Tetragonal Ta3W4Cr from first principles

The starting structure is a calculated one from the Alexandria database (agm005995950).

Structure relaxed by r2SCAN in our DFT code. Relaxed separately: PBEsol (our DFT code) and the machine-learned potential PET-OMat-S.

Computing times, on virtual CPUs of a shared AMD EPYC server
Method | k-points | One run
r2SCAN (our DFT code) | 12×12×3 | 50 s on 1 CPU
r2SCAN (VASP) | 12×12×3 | not given
PBEsol (our DFT code) | 12×12×3 | 32 s on 1 CPU
r2SCAN-L (VASP) | 12×12×3 | not given
r2SCAN (our DFT code, second run) | 12×12×3 | 34 s on 1 CPU
HSE06 (our DFT code) | 11×11×3 | 52 s on 8 CPUs
PET-OMat-S | n/a | under 1 s on 1 CPU
PBEsol+DMFT (w2dynamics) | 12×12×4 | not given
One run is the wall time to compute the 8-atom cell from scratch, at fixed geometry with those k-points, plus any analysis of its bands, orbitals and charges, which differs between methods. DMFT's k-points and times are for primitive cells, which can have fewer atoms, and one run covers its bands and all the iterations of its loop.

The properties listed below are for a state with no moment on Cr. The density of states is a broadened average over interpolated bands, and can be 20% or more from the value at the Fermi level itself.

data_Ta3W4Cr
_symmetry_space_group_name_H-M 'P4/mmm'
_symmetry_Int_Tables_number 123
_cell_length_a 3.175
_cell_length_b 3.175
_cell_length_c 12.725
_cell_angle_alpha 90
_cell_angle_beta 90
_cell_angle_gamma 90
loop_
_atom_site_label
_atom_site_fract_x
_atom_site_fract_y
_atom_site_fract_z
Cr1 0 0 0.5
Ta1 0 0 0
Ta2 0 0 0.2556
W1 0.5 0.5 0.129
W2 0.5 0.5 0.3859

At 0 K, PBEsol finds no imaginary vibration at the zone centre.

Property | r2SCAN | PBEsol | PET-OMat-S
Formation energy (eV/atom) | −0.008 | −0.040 | −0.028
Volume per atom (Å³) | 16.04 | 15.79 | 16.32
Bulk modulus (GPa) | n/a | 271 | 248
Density of states at E_F (states/eV per atom) | 0.49 | 0.48 | n/a
Shear modulus (GPa) | n/a | 105 | 80
Debye temperature from elasticity (K) | n/a | 326 | 287
Highest phonon at Γ (cm⁻¹) | n/a | 311 | 299

It has no band gap in r2SCAN, and the states at the Fermi level are mainly W d and Ta d. It has none in HSE06 either. Dynamical mean-field theory (PBEsol+DMFT in w2dynamics; U = 4.5 eV and J = 0.7 eV on Cr d) describes the paramagnet at 600 K. Such results depend on U and J. The paramagnet is a Fermi liquid. It has a mass enhancement of 1.0 and no large unscreened d moment.